Zr3Fe2SiP2 (Cmcm)

The starting structure is that of Zr3Co2Si3 (Cmcm), with Co replaced by Fe, and the Si on one of its sites replaced by P.

Method
VASP relaxed the atoms and the lattice in PBE, with PBE PAW potentials (Si, P, Fe_pv, Zr_sv), a 520 eV cutoff, Gaussian smearing of 0.1 eV and 8×8×2 k-points along the computed cell's own vectors. The spins are collinear and spin–orbit coupling is left out, so no moment has an orbital part. An atom's moment is the part within a sphere round it, so the atoms' moments needn't add up to the cell's.

Computing times, on virtual CPUs of a shared server
Method | k-points | Work | Runs | Total CPU time
PBE (VASP) | 8×8×2 | 1 cell of 16 atoms, relaxed | 4 | 3.2 h
A total includes any relaxation, mostly from another method's geometry, and further runs for band edges, spin states, other properties or references, whose cells and meshes can differ.

The PBE formation energy is against the pure elements, each relaxed by the same method, and has no fitted corrections. In a test on known compounds, such values lay typically 0.05 eV per atom from measured enthalpies, and over 0.18 in one case of ten. It doesn't show whether the crystal is stable against other compounds.

Structure
The crystal is orthorhombic (Cmcm). Its 16-atom cell in fractional coordinates:
a, b, c = 5.358, 5.358, 12.763 Å; α, β, γ = 90°, 90°, 138.63°
Si 0.3337 0.6663 0.75
Si 0.6663 0.3337 0.25
P 0.618 0.382 0.9535
P 0.382 0.618 0.0465
P 0.618 0.382 0.5465
P 0.382 0.618 0.4535
Fe 0.7754 0.2246 0.4244
Fe 0.2246 0.7754 0.5756
Fe 0.7754 0.2246 0.0756
Fe 0.2246 0.7754 0.9244
Zr 0.9294 0.0706 0.8859
Zr 0.0706 0.9294 0.1141
Zr 0.9294 0.0706 0.6141
Zr 0.0706 0.9294 0.3859
Zr 0.6367 0.3633 0.75
Zr 0.3633 0.6367 0.25

Spin moments in μB, in the same order of atoms:
PBE: 0.00 0.00 0.00 0.00 0.00 0.00 0.02 0.02 0.02 0.02 0.00 0.00 0.00 0.00 0.00 0.00

Results
Property | Method and value
Net spin moment of the 16-atom cell | PBE gives 0.09 μB
Formation energy | PBE gives −1.007 eV/atom
Volume | PBE gives 15.14 Å³ per atom

In PBE the state given has no atom with a moment of 0.1 μB or more, and no gap or one of under 0.1 eV. Its spins started with sizes of 3 μB on Fe. The crystal was first relaxed from a start with parallel spins, and two other patterns of signs were then tried at that geometry. Both ended with much the same moments as the first. An order that wasn't tried may lie lower. The relaxation kept the symmetry of the atoms and their starting spins. Any distortions of under 0.02 Å were then averaged out.